Relaxed structures: KSb

In KSb, one K atom in 16 (next to 2 K and 7 Sb) was replaced by Rb or Sr. All runs used one cell of 32 atoms, in which the atoms and the lattice relaxed.

KSb (P21/c), relaxed in PBEsol (VASP):
{"group": "P2_1/c", "cell": {"a": 7.135, "b": 6.961, "c": 13.316, "beta": 114.83}, "sites": [["K", "4e", 0.2195, 0.0995, 0.8307], ["K", "4e", 0.2418, 0.6675, 0.0344], ["Sb", "4e", 0.3176, 0.1665, 0.1221], ["Sb", "4e", 0.3221, 0.5995, 0.7881]]}

Rb substituting for K (next to 2 K and 7 Sb) in KSb (P21/c), 1 in 16, relaxed in PBEsol (VASP):
32
Lattice="-7.1763 6.983 -0.0165 -7.1502 -6.9555 -0.0069 1.5248 -0.0113 12.119" pbc="T T T"
K -5.624 -4.645 0.418
K -5.61 2.327 0.403
Sb -12.737 -1.147 1.464
Sb -5.584 -1.144 1.465
K -9.693 0.714 2.027
K -2.54 0.71 2.049
Sb -3.503 -2.768 2.537
Sb -10.663 -2.759 2.564
Sb -6.472 -6.269 3.474
Sb -6.486 0.708 3.47
K -7.457 -2.774 3.993
K -7.475 4.184 3.988
Sb -4.399 -4.627 4.53
Sb -4.42 2.336 4.567
K -11.54 -1.14 5.624
K -4.361 -1.149 5.615
K -8.434 1.174 6.458
K -1.279 1.157 6.483
Sb -8.414 -2.294 7.532
Sb -8.403 4.63 7.543
Rb -5.292 -4.157 8.079
K -5.35 2.797 8.103
Sb -6.326 -0.677 8.617
Sb -6.348 6.27 8.631
Sb -2.148 2.784 9.532
Sb -9.258 2.772 9.568
K -10.266 -0.684 10.061
K -3.112 -0.712 10.065
Sb -0.097 1.144 10.641
Sb -7.185 1.157 10.644
K -7.183 -2.317 11.689
K -7.168 4.657 11.698

Sr substituting for K (next to 2 K and 7 Sb) in KSb (P21/c), 1 in 16, relaxed in PBEsol (VASP):
32
Lattice="-6.9876 6.9455 -0.076 -7.0573 -7.0184 -0.1207 1.6396 0.047 12.1364" pbc="T T T"
K -5.508 -4.698 0.389
K -5.538 2.314 0.393
Sb -12.5 -1.192 1.334
Sb -5.416 -1.207 1.4
K -9.482 0.633 1.945
K -2.393 0.65 2.026
Sb -10.449 -2.885 2.377
Sb -3.395 -2.87 2.541
Sb -6.334 0.646 3.393
Sb -6.334 -6.327 3.49
K -7.268 -2.871 3.868
K -7.262 4.156 3.954
Sb -4.284 2.289 4.507
Sb -4.243 -4.702 4.637
K -11.173 -1.261 5.45
K -4.205 -1.172 5.489
K -8.177 1.144 6.394
K -1.339 1.143 6.433
Sb -8.046 -2.438 7.385
Sb -8.215 4.669 7.422
Sr -5.21 -4.225 8.016
K -5.146 2.854 8.039
Sb -6.031 -0.724 8.486
Sb -6.027 6.427 8.466
Sb -9.104 2.828 9.407
Sb -1.927 2.846 9.576
K -9.96 -0.742 9.914
K -2.922 -0.588 10.02
Sb -6.845 -5.726 10.534
Sb -7.011 1.159 10.476
K -6.913 4.697 11.536
K -6.886 -2.261 11.619
